Relaxed structures: TiCr2Si6

In TiCr2Si6, every Si atom was replaced by Ga, Ge or Sn. Each began in the structure of TiCr2Si6, and the atoms and the lattice relaxed within its symmetry.

TiCr2Sn6 (C222), spin-polarized, relaxed in PBE (VASP) (doubtful):
{"group": "C222", "cell": {"a": 5.426, "b": 9.265, "c": 7.582}, "sites": [["Cr", "4k", 0.25, 0.25, 0.8328], ["Sn", "4h", 0, 0.1717, 0.5], ["Sn", "8l", 0.2443, 0.4142, 0.1655], ["Ti", "2c", 0, 0.5, 0.5]]}

TiCr2Ga6 (C222), held on the lattice of TiCr2Si6, relaxed in PBE (VASP):
{"group": "C222", "cell": {"a": 4.578, "b": 7.845, "c": 6.343}, "sites": [["Cr", "4k", 0.25, 0.25, 0.8228], ["Ga", "4h", 0, 0.1703, 0.5], ["Ga", "8l", 0.2456, 0.4104, 0.1572], ["Ti", "2c", 0, 0.5, 0.5]]}
